Relaxed structures: RuNiAl2

In RuNiAl2, one Ru atom in 8 was replaced by Co, Ag or Ir. All runs used one cell of 32 atoms, in which the atoms and the lattice relaxed.

Co substituting for Ru in RuNiAl2 (P4/mmm), 1 in 8, relaxed in PBE (VASP):
{"group": "I4/mmm", "cell": {"a": 8.457, "c": 11.431}, "sites": [["Al", "16n", 0, 0.2479, 0.1246], ["Al", "16n", 0, 0.2508, 0.375], ["Co", "2a", 0, 0, 0], ["Ni", "4d", 0, 0.5, 0.25], ["Ni", "4e", 0, 0, 0.2486], ["Ni", "8f", 0.25, 0.25, 0.25], ["Ru", "2b", 0, 0, 0.5], ["Ru", "4c", 0, 0.5, 0], ["Ru", "8h", 0.2476, 0.2476, 0]]}

Ag substituting for Ru in RuNiAl2 (P4/mmm), 1 in 8, relaxed in PBE (VASP):
{"group": "I4/mmm", "cell": {"a": 8.499, "c": 11.522}, "sites": [["Ag", "2a", 0, 0, 0], ["Al", "16n", 0, 0.2495, 0.3757], ["Al", "16n", 0, 0.2598, 0.131], ["Ni", "4d", 0, 0.5, 0.25], ["Ni", "4e", 0, 0, 0.2501], ["Ni", "8f", 0.25, 0.25, 0.25], ["Ru", "2b", 0, 0, 0.5], ["Ru", "4c", 0, 0.5, 0], ["Ru", "8h", 0.2456, 0.2456, 0]]}
